Relaxed structures: WN

In WN, every W atom was replaced by Nb, Mo or Ta. Each began in the structure of WN, and the atoms and the lattice relaxed within its symmetry.

WN (P-6m2), relaxed in rSCAN (VASP):
{"group": "P-6m2", "cell": {"a": 2.857, "c": 2.892}, "sites": [["N", "1a", 0, 0, 0], ["W", "1f", "2/3", "1/3", 0.5]]}

NbN (P-6m2), relaxed in rSCAN (VASP):
{"group": "P-6m2", "cell": {"a": 2.949, "c": 2.872}, "sites": [["N", "1a", 0, 0, 0], ["Nb", "1f", "2/3", "1/3", 0.5]]}

MoN (P-6m2), relaxed in PBEsol (VASP):
{"group": "P-6m2", "cell": {"a": 2.846, "c": 2.827}, "sites": [["Mo", "1f", "2/3", "1/3", 0.5], ["N", "1a", 0, 0, 0]]}

TaN (P-6m2), relaxed in rSCAN (VASP):
{"group": "P-6m2", "cell": {"a": 2.937, "c": 2.886}, "sites": [["N", "1a", 0, 0, 0], ["Ta", "1f", "2/3", "1/3", 0.5]]}

NbN (P-6m2), held on the lattice of WN, relaxed in PBEsol (VASP):
{"group": "P-6m2", "cell": {"a": 2.847, "c": 2.878}, "sites": [["N", "1a", 0, 0, 0], ["Nb", "1f", "2/3", "1/3", 0.5]]}

NbN (P-6m2), held on the lattice of WN, relaxed in rSCAN (VASP):
{"group": "P-6m2", "cell": {"a": 2.857, "c": 2.892}, "sites": [["N", "1a", 0, 0, 0], ["Nb", "1f", "2/3", "1/3", 0.5]]}
